VPtGe (P21/m)

The starting structure is a calculated one from the Alexandria database (agm001000098).

Our DFT code relaxed the cell in r2SCAN, with our DFT code's soft PAW datasets, plane waves to 500 eV, Gaussian smearing of 0.1 eV. A copy was also relaxed with the hybrid HSE06 (our DFT code), PBEsol (our DFT code) and the hybrid HISS+SOC (our DFT code).

Computing times, on virtual CPUs of a shared AMD EPYC server
Method | k-points | One run
r2SCAN (our DFT code) | 10×11×6 | 76 s on 1 CPU
PBEsol (our DFT code) | 10×11×6 | 59 s on 1 CPU
r2SCAN+SOC (our DFT code) | 10×11×6 | 2 min on 2 CPUs
MS-PBEl (VASP) | 10×11×6 | not given
HSE06 (our DFT code) | 8×9×5 | 63 s on 4 CPUs
HISS+SOC (our DFT code) | 8×9×5 | 2.4 min on 16 CPUs
PBEsol+DMFT (w2dynamics) | 10×10×6 | not given
One run is the wall time to compute the 6-atom cell from scratch, at fixed geometry with those k-points, plus any analysis of its bands, orbitals and charges, which differs between methods. DMFT's k-points and times are for primitive cells, which can have fewer atoms, and one run covers its bands and all the iterations of its loop.

HSE06 tends to make a metal's bands too wide and its moments too large, so a GGA is often nearer to measurement. HISS+SOC tends to make a metal's bands too wide and its moments too large, so a GGA is often nearer to measurement. HISS is a doubly range-separated hybrid on PBE, with exact exchange only at middle range. The density of states is a broadened average over interpolated bands, and can be 20% or more from the value at the Fermi level itself.

The crystal is monoclinic, P21/m (No. 11), with a = 3.999 Å, b = 3.424 Å, c = 6.445 Å, β = 100.0°. Its sites are V 2e (0.248, 3/4, 0.495); Ge 2e (0.329, 1/4, 0.804); Pt 2e (0.180, 1/4, 0.168).

Property | r2SCAN | HSE06 | PBEsol | HISS+SOC
Formation energy (eV/atom) | −0.439 | −0.559 | −0.454 | n/a
Volume per atom (Å³) | 14.48 | 14.31 | 14.24 | 14.12
Bulk modulus (GPa) | 200 | 209 | 206 | n/a
Density of states at E_F (states/eV per atom) | 0.49 | 0.33 | 0.52 | 0.30
Shear modulus (GPa) | 77 | 84 | 78 | n/a
Debye temperature from elasticity (K) | 344 | 358 | 346 | n/a
Highest phonon at Γ (cm⁻¹) | n/a | 331 | 315 | n/a

It has no band gap in r2SCAN, and the states at the Fermi level are mainly V d. It has none in HSE06 or HISS+SOC either. The machine-learned potential SevenNet-l3i5 disagrees on the shear modulus, giving 35 GPa. Dynamical mean-field theory (PBEsol+DMFT in w2dynamics; U = 4.9 eV and J = 0.64 eV on V d) describes the paramagnet at 600 K. Such results depend on U and J. The paramagnet is a Fermi liquid. It has a mass enhancement of 1.2 and no large unscreened d moment.

A sample of this composition has been made, with a cell that fits Pnma (Ackerbauer, 2009).

At 0 K, PBEsol finds no imaginary vibration at the zone centre.